Relaxed structures: MgLaSn6

One point defect at a time was put into MgLaSn6: La vacancy; Mg-on-La antisite. The perfect cell has 32 atoms. Its lattice was held, and the atoms relaxed.

MgLaSn6 (P4/mmm), relaxed in r2SCAN:
{"group": "P4/mmm", "cell": {"a": 6.908, "c": 4.447}, "sites": [["La", "1a", 0, 0, 0], ["Mg", "1c", 0.5, 0.5, 0], ["Sn", "2f", 0, 0.5, 0], ["Sn", "4k", 0.2714, 0.2714, 0.5]]}

MgLaSn6 (P4/mmm), relaxed in PBEsol:
{"group": "P4/mmm", "cell": {"a": 6.791, "c": 4.45}, "sites": [["La", "1a", 0, 0, 0], ["Mg", "1c", 0.5, 0.5, 0], ["Sn", "2f", 0, 0.5, 0], ["Sn", "4k", 0.2674, 0.2674, 0.5]]}

A neutral La vacancy in MgLaSn6 (P4/mmm), 32-atom cell, relaxed in r2SCAN:
{"group": "I4/mmm", "cell": {"a": 9.769, "c": 17.789}, "sites": [["La", "2b", 0, 0, 0.5], ["La", "4e", 0, 0, 0.2516], ["Mg", "4c", 0, 0.5, 0], ["Mg", "4d", 0, 0.5, 0.25], ["Sn", "8f", 0.25, 0.25, 0.25], ["Sn", "8h", 0.2449, 0.2449, 0], ["Sn", "16n", 0, 0.2594, 0.1201], ["Sn", "16n", 0, 0.2726, 0.3743]]}

A neutral La vacancy in MgLaSn6 (P4/mmm), 32-atom cell, relaxed in PBEsol:
{"group": "I4/mmm", "cell": {"a": 9.604, "c": 17.8}, "sites": [["La", "2b", 0, 0, 0.5], ["La", "4e", 0, 0, 0.2522], ["Mg", "4c", 0, 0.5, 0], ["Mg", "4d", 0, 0.5, 0.25], ["Sn", "8f", 0.25, 0.25, 0.25], ["Sn", "8h", 0.2456, 0.2456, 0], ["Sn", "16n", 0, 0.2551, 0.1202], ["Sn", "16n", 0, 0.2688, 0.3746]]}

A neutral Mg-on-La antisite in MgLaSn6 (P4/mmm), 32-atom cell, relaxed in r2SCAN:
{"group": "I4/mmm", "cell": {"a": 9.769, "c": 17.789}, "sites": [["La", "2b", 0, 0, 0.5], ["La", "4e", 0, 0, 0.2513], ["Mg", "2a", 0, 0, 0], ["Mg", "4c", 0, 0.5, 0], ["Mg", "4d", 0, 0.5, 0.25], ["Sn", "8f", 0.25, 0.25, 0.25], ["Sn", "8h", 0.2458, 0.2458, 0], ["Sn", "16n", 0, 0.2634, 0.1216], ["Sn", "16n", 0, 0.2724, 0.374]]}

A neutral Mg-on-La antisite in MgLaSn6 (P4/mmm), 32-atom cell, relaxed in PBEsol:
{"group": "I4/mmm", "cell": {"a": 9.604, "c": 17.8}, "sites": [["La", "2b", 0, 0, 0.5], ["La", "4e", 0, 0, 0.2519], ["Mg", "2a", 0, 0, 0], ["Mg", "4c", 0, 0.5, 0], ["Mg", "4d", 0, 0.5, 0.25], ["Sn", "8f", 0.25, 0.25, 0.25], ["Sn", "8h", 0.2466, 0.2466, 0], ["Sn", "16n", 0, 0.2598, 0.1221], ["Sn", "16n", 0, 0.2684, 0.3741]]}
